Crystal record: V3WO8 (P2/m)

This crystal was modelled from Nb3WO8 (P2/m; itself made from NbO2 by substitution) by replacing Nb by V.

VASP relaxed the cell in PBEsol, with PBE PAW potentials (O, V_sv, W_sv), a 520 eV cutoff, Gaussian smearing of 0.1 eV. A copy was also relaxed with the machine-learned potential SevenNet-l3i5.

Computing times, on virtual CPUs of a shared server
Method | k-points | One run
PBEsol (VASP) | 7×12×4 | 3.4 min on 8 CPUs
SevenNet-l3i5 | n/a | under 1 s on 1 CPU
One run is the wall time to compute the 12-atom cell from scratch, at fixed geometry with those k-points, plus any analysis of its bands, orbitals and charges, which differs between methods.

A machine-learned potential finds that this structure, once disturbed, distorts and gains at least 6 meV per atom. The density of states is a broadened average over interpolated bands, and can be 20% or more from the value at the Fermi level itself. PBEsol often misses the gap of magnetic compounds like this one. The spins were started parallel, and another order may lie lower.

data_V3WO8
_symmetry_space_group_name_H-M 'P2/m'
_symmetry_Int_Tables_number 10
_cell_length_a 4.631
_cell_length_b 2.832
_cell_length_c 9.239
_cell_angle_alpha 90
_cell_angle_beta 90.75
_cell_angle_gamma 90
loop_
_atom_site_label
_atom_site_fract_x
_atom_site_fract_y
_atom_site_fract_z
O1 0.3061 0 0.6455
O2 0.7825 0.5 0.1059
O3 0.2893 0 0.1501
O4 0.1947 0.5 0.3988
V1 0.4906 0.5 0.2648
V2 0 0 0.5
W1 0 0 0

At 0 K, SevenNet-l3i5 finds no imaginary vibration in a supercell of 48 atoms.

Property | PBEsol | SevenNet-l3i5
Formation energy (eV/atom) | −2.375 | n/a
Spin moment per atom (μB) | 0.35 | n/a
Volume per atom (Å³) | 10.10 | 10.96
Bulk modulus (GPa) | n/a | 187
Density of states within 0.4 eV of E_F (states/eV per atom) | 0.48 | n/a

It has no band gap in PBEsol, and the states at the Fermi level are mainly V d.